Relaxed structures: Pd2Si

In Pd2Si, one Pd atom in 18 (4-fold site) was replaced by Ge, As or W. All runs used one cell of 27 atoms, in which the atoms and the lattice relaxed.

Pd2Si (P31m), relaxed in r2SCAN+SOC (our DFT code):
{"group": "P31m", "cell": {"a": 6.471, "c": 3.5}, "sites": [["Pd", "3c", 0, 0.2647, 0.4995], ["Pd", "3c", 0, 0.6065, 0.9995], ["Si", "1a", 0, 0, 0.9996], ["Si", "2b", "1/3", "2/3", 0.5017]]}

Pd2Si (P31m), relaxed in TM (VASP):
{"group": "P31m", "cell": {"a": 6.485, "c": 3.438}, "sites": [["Pd", "3c", 0, 0.2643, 0.4997], ["Pd", "3c", 0, 0.6055, 0.9997], ["Si", "1a", 0, 0, 0.9998], ["Si", "2b", "1/3", "2/3", 0.5011]]}

Ge substituting for Pd (4-fold site) in Pd2Si (P31m), 1 in 18, relaxed in r2SCAN (our DFT code):
27
Lattice="6.6176 0.0601 3.4169 -3.2644 5.6541 3.4319 -3.3608 -5.7009 3.4169" pbc="T T T"
Pd -0.874 -1.595 1.676
Pd 1.818 -0.041 1.676
Ge -0.928 1.607 1.727
Pd -2.541 0.028 3.342
Pd 1.246 2.214 3.342
Pd -1.951 3.38 3.329
Pd 1.308 -2.266 3.393
Si 0.068 -0.118 3.407
Si -3.228 5.591 3.421
Pd -2.165 -3.417 3.523
Pd 4.042 0.166 3.523
Si -0.032 -3.813 5.105
Si 3.318 -1.879 5.105
Si -3.228 -1.703 5.144
Pd -4.849 0.042 5.149
Pd -0.843 1.46 5.068
Si -3.249 1.842 5.117
Si 3.089 1.944 5.144
Si 0.029 3.735 5.117
Pd 2.388 4.22 5.149
Pd 2.387 -4.134 5.18
Pd -0.835 -1.539 5.167
Pd 1.75 -0.046 5.167
Pd -2.562 0.093 6.832
Pd 1.2 2.265 6.832
Si -0.014 0.024 6.875
Pd 1.301 -2.253 6.976

Ge substituting for Pd (4-fold site) in Pd2Si (P31m), 1 in 18, relaxed in PBEsol (our DFT code):
27
Lattice="6.6385 0.0354 3.3253 -3.2909 5.7 3.3296 -3.3499 -5.7314 3.3253" pbc="T T T"
Pd -0.871 -1.628 1.645
Pd 1.845 -0.06 1.645
Ge -0.952 1.648 1.635
Pd -2.53 0.042 3.219
Pd 1.229 2.212 3.219
Pd -1.973 3.417 3.224
Pd 1.32 -2.286 3.321
Si 0.066 -0.114 3.302
Si -3.241 5.613 3.326
Pd -2.099 -3.488 3.436
Pd 4.07 0.074 3.436
Pd -0.862 1.492 4.916
Si -0.015 -3.832 4.996
Si 3.326 -1.903 4.996
Si -3.227 -1.697 4.979
Pd -0.845 -1.544 5.02
Pd 1.759 -0.04 5.02
Pd -4.838 0.053 4.992
Si -3.265 1.865 4.979
Si 3.083 1.947 4.979
Si 0.017 3.76 4.979
Pd 2.373 4.217 4.992
Pd 2.401 -4.159 5.084
Si -0.023 0.04 6.69
Pd -2.555 0.097 6.652
Pd 1.193 2.262 6.652
Pd 1.296 -2.244 6.772

Ge substituting for Pd (4-fold site) in Pd2Si (P31m), 1 in 18, relaxed in r2SCAN+SOC (our DFT code):
27
Lattice="6.6145 0.0575 3.4189 -3.265 5.6552 3.4337 -3.357 -5.6996 3.4189" pbc="T T T"
Pd -0.872 -1.594 1.678
Pd 1.817 -0.042 1.678
Ge -0.927 1.606 1.727
Pd -2.54 0.028 3.342
Pd 1.246 2.214 3.342
Pd -1.951 3.379 3.329
Pd 1.309 -2.268 3.395
Si 0.069 -0.119 3.409
Si -3.228 5.592 3.422
Pd -2.163 -3.416 3.527
Pd 4.04 0.165 3.527
Si -0.03 -3.813 5.11
Si 3.317 -1.88 5.11
Si -3.226 -1.7 5.146
Pd -0.843 1.46 5.07
Si -3.248 1.844 5.12
Si 3.085 1.943 5.146
Si 0.027 3.735 5.12
Pd 2.388 -4.137 5.184
Pd -0.833 -1.538 5.171
Pd -4.847 0.044 5.151
Pd 1.748 -0.048 5.171
Pd 2.385 4.22 5.151
Pd -2.561 0.094 6.835
Pd 1.199 2.265 6.835
Si -0.014 0.025 6.878
Pd 1.303 -2.256 6.982

Ge substituting for Pd (4-fold site) in Pd2Si (P31m), 1 in 18, relaxed in HSE06 (our DFT code):
27
Lattice="6.6279 0.0603 3.3793 -3.2681 5.6606 3.3918 -3.3662 -5.7097 3.3793" pbc="T T T"
Pd -0.872 -1.588 1.662
Pd 1.811 -0.039 1.662
Ge -0.93 1.611 1.694
Pd -2.547 0.048 3.303
Pd 1.232 2.23 3.303
Pd -1.946 3.37 3.291
Pd 1.31 -2.269 3.362
Si 0.069 -0.119 3.38
Si -3.224 5.584 3.374
Pd -2.139 -3.427 3.472
Pd 4.037 0.139 3.472
Pd -0.846 1.465 5.02
Pd 2.393 -4.145 5.129
Si -0.034 -3.819 5.053
Si 3.324 -1.881 5.053
Si -3.224 -1.696 5.069
Pd -0.838 -1.541 5.112
Pd -4.853 0.033 5.084
Pd 1.754 -0.045 5.112
Si -3.262 1.847 5.075
Si 3.081 1.945 5.069
Si 0.031 3.748 5.075
Pd 2.398 4.22 5.084
Si -0.017 0.029 6.798
Pd -2.573 0.086 6.76
Pd 1.212 2.271 6.76
Pd 1.31 -2.269 6.891

As substituting for Pd (4-fold site) in Pd2Si (P31m), 1 in 18, relaxed in r2SCAN (our DFT code):
27
Lattice="6.4896 -0.034 3.5399 -3.2757 5.6736 3.5426 -3.2153 -5.6372 3.5399" pbc="T T T"
Pd -0.813 -1.503 1.748
Pd 1.708 -0.047 1.748
As -0.992 1.718 1.72
Pd -1.819 -3.481 3.52
Pd 1.312 -2.273 3.547
Pd 3.924 -0.165 3.52
Pd -2.494 -0.071 3.545
Pd 1.308 2.125 3.545
Pd -1.977 3.424 3.509
Si 0.067 -0.117 3.576
Si 0.012 -3.794 5.344
Si 3.28 -1.908 5.344
Si -3.182 -1.652 5.338
Pd -4.791 0.08 5.265
Pd -0.856 1.482 5.271
Si -3.226 1.911 5.317
Si 3.022 1.93 5.338
Si -0.042 3.75 5.317
Pd 2.327 4.189 5.265
Pd 2.399 -4.155 5.361
Pd -0.829 -1.523 5.363
Pd 1.733 -0.044 5.363
Pd 1.286 -2.227 7.099
Pd -2.557 0.101 7.074
Si -0.034 0.058 7.085
Pd 1.191 2.265 7.074
Si 0.025 -0.043 10.585

As substituting for Pd (4-fold site) in Pd2Si (P31m), 1 in 18, relaxed in PBEsol (our DFT code):
27
Lattice="6.6042 -0.0026 3.3557 -3.3054 5.7252 3.3577 -3.2999 -5.7206 3.3557" pbc="T T T"
As -0.972 1.684 1.614
Pd -0.83 -1.568 1.656
Pd 1.773 -0.065 1.656
Pd -2.509 0.006 3.299
Pd 1.25 2.176 3.299
Pd -1.991 3.449 3.259
Si -3.254 5.635 3.305
Pd -1.949 -3.51 3.392
Pd 1.321 -2.288 3.385
Si 0.07 -0.121 3.388
Pd 4.014 -0.067 3.392
Si -3.212 -1.689 5.03
Pd -4.818 0.069 4.99
Pd -0.881 1.526 4.984
Si -3.27 1.914 5.031
Si 3.068 1.938 5.03
Si -0.023 3.789 5.031
Pd 2.349 4.207 4.99
Pd 2.412 -4.178 5.124
Si -0.005 -3.847 5.072
Si 3.334 -1.92 5.072
Pd -0.846 -1.552 5.097
Pd 1.767 -0.043 5.097
Pd -2.574 0.102 6.716
Si -0.04 0.068 6.738
Pd 1.199 2.28 6.716
Pd 1.299 -2.249 6.79

As substituting for Pd (4-fold site) in Pd2Si (P31m), 1 in 18, relaxed in r2SCAN+SOC (our DFT code):
27
Lattice="6.4892 -0.036 3.5389 -3.2772 5.6763 3.5417 -3.2134 -5.6378 3.5389" pbc="T T T"
Pd -0.812 -1.504 1.749
Pd 1.708 -0.048 1.749
As -0.993 1.72 1.718
Pd -1.815 -3.484 3.52
Pd 1.313 -2.275 3.547
Pd 3.924 -0.17 3.52
Pd -2.494 -0.07 3.543
Pd 1.308 2.125 3.543
Pd -1.978 3.426 3.508
Si 0.067 -0.116 3.575
Si 0.014 -3.795 5.344
Si 3.279 -1.909 5.344
Si -3.182 -1.651 5.336
Pd -4.792 0.081 5.262
Pd -0.857 1.484 5.268
Si -3.227 1.913 5.314
Si 3.021 1.93 5.336
Si -0.044 3.751 5.314
Pd 2.326 4.19 5.262
Pd 2.4 -4.158 5.362
Pd -0.829 -1.522 5.362
Pd 1.733 -0.044 5.362
Pd 1.287 -2.228 7.096
Pd -2.557 0.103 7.072
Si -0.035 0.06 7.082
Pd 1.189 2.266 7.072
Si 0.025 -0.044 10.583

As substituting for Pd (4-fold site) in Pd2Si (P31m), 1 in 18, relaxed in TM (VASP) (doubtful: it relaxed to a cell whose proportions differ from the given one's by over 8%):
27
Lattice="6.6514 0.0055 3.3148 -3.3219 5.7537 3.3164 -3.3304 -5.7575 3.3148" pbc="T T T"
Pd -0.845 -1.579 1.64
Pd 1.79 -0.057 1.64
As -0.972 1.683 1.602
Pd -1.998 3.46 3.23
Pd 1.326 -2.296 3.34
Si 0.059 -0.101 3.337
Pd -2.541 0.021 3.258
Pd 1.252 2.211 3.258
Si -3.276 5.675 3.279
Pd -1.988 -3.521 3.353
Pd 4.043 -0.039 3.353
Pd -4.852 0.051 4.943
Pd -0.884 1.532 4.937
Pd 2.382 4.228 4.943
Pd 2.427 -4.204 5.045
Si -0.007 -3.865 4.997
Si 3.351 -1.927 4.997
Si -3.241 -1.723 4.96
Pd -0.857 -1.557 5.022
Pd 1.777 -0.037 5.022
Si -3.297 1.914 4.975
Si 3.112 1.945 4.96
Si -0.01 3.812 4.975
Pd -2.593 0.075 6.638
Pd 1.232 2.283 6.638
Pd 1.308 -2.266 6.699
Si -0.03 0.052 6.656

As substituting for Pd (4-fold site) in Pd2Si (P31m), 1 in 18, relaxed in HSE06 (our DFT code):
27
Lattice="6.5839 0.005 3.4181 -3.2888 5.6964 3.4204 -3.2963 -5.6993 3.4181" pbc="T T T"
Pd -0.833 -1.53 1.684
Pd 1.741 -0.044 1.684
As -0.97 1.681 1.658
Pd -1.969 3.411 3.35
Pd -1.946 -3.475 3.426
Pd 1.316 -2.279 3.432
Pd 3.982 -0.052 3.426
Pd -2.523 0.003 3.395
Pd 1.259 2.186 3.395
Si 0.072 -0.124 3.464
Si -0.012 -3.835 5.145
Si 3.327 -1.908 5.145
Si -3.205 -1.683 5.113
Pd -4.83 0.051 5.094
Pd -0.864 1.496 5.105
Si 3.06 1.934 5.113
Pd 2.371 4.208 5.094
Pd 2.408 -4.172 5.181
Pd -0.84 -1.548 5.186
Pd 1.76 -0.047 5.186
Si -3.265 1.899 5.15
Si -0.012 3.777 5.15
Pd -2.586 0.079 6.839
Pd 1.225 2.279 6.839
Pd 1.304 -2.259 6.894
Si -0.03 0.052 6.857
Si 0.043 -0.075 10.204

W substituting for Pd (4-fold site) in Pd2Si (P31m), 1 in 18, relaxed in r2SCAN (our DFT code):
27
Lattice="6.5093 0.0183 3.5121 -3.2375 5.6076 3.5097 -3.2705 -5.6281 3.5121" pbc="T T T"
W -0.856 1.483 1.624
Pd -0.867 -1.509 1.8
Pd 1.741 -0.004 1.8
Pd -1.791 -3.473 3.527
Pd 3.903 -0.186 3.527
Si -0.017 0.03 3.492
Pd -2.589 0.062 3.51
Pd 1.24 2.273 3.51
Pd -1.943 3.366 3.513
Si -3.172 5.494 3.52
Pd 1.293 -2.24 3.578
Si -3.22 -1.865 5.185
Pd -4.78 -0.041 5.237
Pd -0.868 1.504 5.247
Si -3.259 1.847 5.214
Si 3.226 1.856 5.185
Si 0.03 3.746 5.214
Pd 2.426 4.119 5.237
Si -0.004 -3.736 5.332
Si 3.237 -1.865 5.332
Pd -0.878 -1.443 5.269
Pd 1.689 0.039 5.269
Pd 2.391 -4.141 5.433
Pd 1.246 -2.158 6.969
Pd -2.554 0.095 7.045
Si -0.041 0.07 7.04
Pd 1.195 2.259 7.045

W substituting for Pd (4-fold site) in Pd2Si (P31m), 1 in 18, relaxed in PBEsol (our DFT code):
27
Lattice="6.5103 0.0074 3.4407 -3.2478 5.6254 3.4391 -3.2616 -5.6344 3.4407" pbc="T T T"
W -0.854 1.478 1.576
Pd -0.852 -1.522 1.765
Pd 1.744 -0.023 1.765
Pd -2.573 0.046 3.421
Si -0.003 0.004 3.43
Pd 1.247 2.252 3.421
Pd -1.954 3.385 3.41
Si -3.17 5.49 3.436
Pd -1.782 -3.482 3.47
Pd 1.305 -2.26 3.518
Pd 3.906 -0.198 3.47
Si -3.229 -1.856 5.083
Pd -4.773 -0.015 5.112
Pd -0.877 1.519 5.108
Si -3.26 1.866 5.088
Si 3.222 1.869 5.083
Si 0.014 3.756 5.088
Pd 2.399 4.126 5.112
Pd -0.883 -1.448 5.176
Pd 1.695 0.041 5.176
Si 0.002 -3.749 5.259
Si 3.246 -1.876 5.259
Pd 2.393 -4.145 5.363
Pd 1.244 -2.155 6.842
Pd -2.559 0.127 6.898
Si -0.057 0.099 6.898
Pd 1.169 2.279 6.898

W substituting for Pd (4-fold site) in Pd2Si (P31m), 1 in 18, relaxed in r2SCAN+SOC (our DFT code):
27
Lattice="6.5111 0.0222 3.5112 -3.2355 5.604 3.5097 -3.2748 -5.6276 3.5112" pbc="T T T"
W -0.856 1.483 1.633
Pd -0.869 -1.508 1.795
Pd 1.74 -0.001 1.795
Pd -1.812 -3.467 3.521
Pd 3.908 -0.164 3.521
Si -0.013 0.023 3.494
Pd -2.588 0.06 3.512
Pd 1.242 2.271 3.512
Pd -1.943 3.365 3.515
Si -3.173 5.497 3.518
Pd 1.291 -2.236 3.571
Si -3.221 -1.863 5.189
Pd -4.781 -0.043 5.238
Pd -0.866 1.5 5.246
Si -3.257 1.845 5.22
Si 3.224 1.858 5.189
Si 0.03 3.743 5.22
Pd 2.428 4.119 5.238
Si -0.006 -3.736 5.326
Si 3.239 -1.863 5.326
Pd -0.877 -1.448 5.269
Pd 1.693 0.035 5.269
Pd 2.389 -4.137 5.421
Pd 1.247 -2.16 6.972
Pd -2.554 0.091 7.041
Si -0.038 0.066 7.038
Pd 1.199 2.257 7.041

W substituting for Pd (4-fold site) in Pd2Si (P31m), 1 in 18, relaxed in TM (VASP):
27
Lattice="6.5642 0.0037 3.3908 -3.2765 5.6751 3.3864 -3.2853 -5.6829 3.3908" pbc="T T T"
W -0.863 1.495 1.63
Pd -0.861 -1.545 1.731
Pd 1.768 -0.027 1.731
Pd -1.838 -3.496 3.427
Pd 1.326 -2.298 3.448
Pd 3.947 -0.156 3.427
Pd -2.599 -0.02 3.377
Si 0.027 -0.047 3.387
Pd 1.317 2.241 3.377
Pd -1.998 3.46 3.36
Si -3.221 5.579 3.397
Pd -4.828 0.003 5.029
Pd -0.888 1.538 4.965
Si -3.293 1.881 4.982
Si 0.017 3.792 4.982
Pd 2.411 4.183 5.029
Si -3.265 -1.87 5.054
Pd -0.88 -1.477 5.112
Pd 1.719 0.023 5.112
Si 3.252 1.893 5.054
Si 0.013 -3.789 5.186
Si 3.275 -1.906 5.186
Pd 2.415 -4.182 5.266
Pd 1.265 -2.191 6.759
Pd -2.581 0.131 6.766
Si -0.065 0.113 6.776
Pd 1.177 2.301 6.766

W substituting for Pd (4-fold site) in Pd2Si (P31m), 1 in 18, relaxed in HSE06 (our DFT code):
27
Lattice="6.5294 0.0372 3.4701 -3.2309 5.596 3.4671 -3.2969 -5.636 3.4701" pbc="T T T"
W -0.865 1.499 1.684
Pd -0.885 -1.515 1.76
Pd 1.755 0.009 1.76
Si 0.008 -0.014 3.45
Pd -1.895 -3.435 3.476
Pd 1.296 -2.245 3.501
Pd 3.922 -0.077 3.476
Pd -2.608 0.006 3.484
Pd 1.299 2.262 3.484
Pd -1.96 3.394 3.481
Si -3.194 5.533 3.491
Pd -0.864 1.497 5.135
Si -3.267 1.831 5.145
Si 0.048 3.744 5.145
Si -3.228 -1.862 5.181
Pd -0.863 -1.472 5.209
Pd -4.806 -0.047 5.181
Pd 1.706 0.011 5.209
Si 3.227 1.865 5.181
Pd 2.443 4.138 5.181
Pd 2.387 -4.134 5.32
Si -0.009 -3.749 5.256
Si 3.251 -1.867 5.256
Pd 1.26 -2.182 6.91
Pd -2.555 0.069 6.928
Si -0.034 0.059 6.937
Pd 1.218 2.247 6.928
